Relaxed structures: Pb2ZrTiO6

In Pb2ZrTiO6, every Zr atom was replaced by Sn or Hf. Each began in the structure of Pb2ZrTiO6, and the atoms and the lattice relaxed within its symmetry.

Pb2ZrTiO6 (R3m), relaxed in PBEsol+U (SIESTA):
{"group": "R3m", "cell": {"a": 5.71, "c": 14.147}, "sites": [["O", "9b", 0.1668, 0.3336, 0.5803], ["O", "9b", 0.1758, 0.3515, 0.0853], ["Pb", "3a", 0, 0, 0.2748], ["Pb", "3a", 0, 0, 0.7746], ["Ti", "3a", 0, 0, 0.5104], ["Zr", "3a", 0, 0, 0.0113]]}

Pb2SnTiO6 (R3m), relaxed in PBE (VASP):
{"group": "R3m", "cell": {"a": 5.742, "c": 14.202}, "sites": [["O", "9b", 0.1667, 0.3334, 0.5803], ["O", "9b", 0.1764, 0.3528, 0.0829], ["Pb", "3a", 0, 0, 0.2812], ["Pb", "3a", 0, 0, 0.7751], ["Sn", "3a", 0, 0, 0.0095], ["Ti", "3a", 0, 0, 0.5123]]}

Pb2SnTiO6 (R3m), relaxed in PBEsol+U (SIESTA):
{"group": "R3m", "cell": {"a": 5.694, "c": 14.05}, "sites": [["O", "9b", 0.0006, 0.5003, 0.7517], ["O", "9b", 0.02, 0.51, 0.2481], ["Pb", "3a", 0, 0, 0.2278], ["Pb", "3a", 0, 0, 0.7251], ["Sn", "3a", 0, 0, 0.9903], ["Ti", "3a", 0, 0, 0.4897]]}

Pb2HfTiO6 (R3m), relaxed in PBEsol+U (SIESTA):
{"group": "R3m", "cell": {"a": 5.689, "c": 14.062}, "sites": [["Hf", "3a", 0, 0, 0.0104], ["O", "9b", 0.1669, 0.3338, 0.5817], ["O", "9b", 0.1746, 0.3491, 0.0857], ["Pb", "3a", 0, 0, 0.2729], ["Pb", "3a", 0, 0, 0.7723], ["Ti", "3a", 0, 0, 0.5099]]}
